Computed properties of Ba4PbZr5O15 (Cmmm)

Ba4PbZr5O15 was derived from Ba4CaZr5O15 (Cmmm) by replacing Ca by Pb.

Structure relaxed by PBE in a DFT program. Also run on that structure: the hybrid r2SCAN0. Relaxed separately: the machine-learned potential MACE-MPA-0.

Computing times, on virtual CPUs of a shared Intel Xeon (Granite Rapids) server
Method | k-points | One run
PBE | 6×4×4 | 86 s on 1 CPU
r2SCAN | 6×4×4 | 2 min on 2 CPUs
r2SCAN0 | 3×2×2 | 11 min on 6 CPUs
MACE-MPA-0 | n/a | under 1 s on 1 CPU
One run is the wall time to compute the 25-atom cell from scratch, at fixed geometry with those k-points, plus any analysis of its bands, orbitals and charges, which differs between methods.

A machine-learned potential finds that this structure, once disturbed, distorts and gains at least 8 meV per atom. Spin-orbit coupling is left out of the properties listed below, though the crystal holds Pb.

data_Ba4PbZr5O15
_symmetry_space_group_name_H-M 'Cmmm'
_symmetry_Int_Tables_number 65
_cell_length_a 5.967
_cell_length_b 29.823
_cell_length_c 4.22
_cell_angle_alpha 90
_cell_angle_beta 90
_cell_angle_gamma 90
loop_
_atom_site_label
_atom_site_fract_x
_atom_site_fract_y
_atom_site_fract_z
O1 0.2504 0.1497 0
O2 0.2488 0.0499 0
O3 0.25 0.25 0
O4 0 0.1998 0.5
O5 0 0.4007 0.5
O6 0 0 0.5
Pb1 0 0.5 0.5
Zr1 0 0.1998 0
Zr2 0 0.4008 0
Zr3 0 0 0
Ba1 0 0.0996 0.5
Ba2 0 0.3001 0.5

Zr has 6 O at 2.10 to 2.12 Å.

Property | Method and value
Band gap (eV) | PBE gives 3.27, r2SCAN0 gives 5.77
Formation energy (eV/atom) | PBE gives −3.112, MACE-MPA-0 gives −3.214
Volume per atom (Å³) | PBE gives 15.02, MACE-MPA-0 gives 15.32
Harmonic-mean electron mass (m_e) | PBE gives 0.553
Highest TO phonon at Γ (cm⁻¹) | PBE gives 746, MACE-MPA-0 gives 737

In PBE the gap is indirect; the valence edge is mainly O p; the conduction edge is mainly Zr d.

At 0 K, PBE finds it unstable, with imaginary vibration at the zone centre (down to 92i cm⁻¹).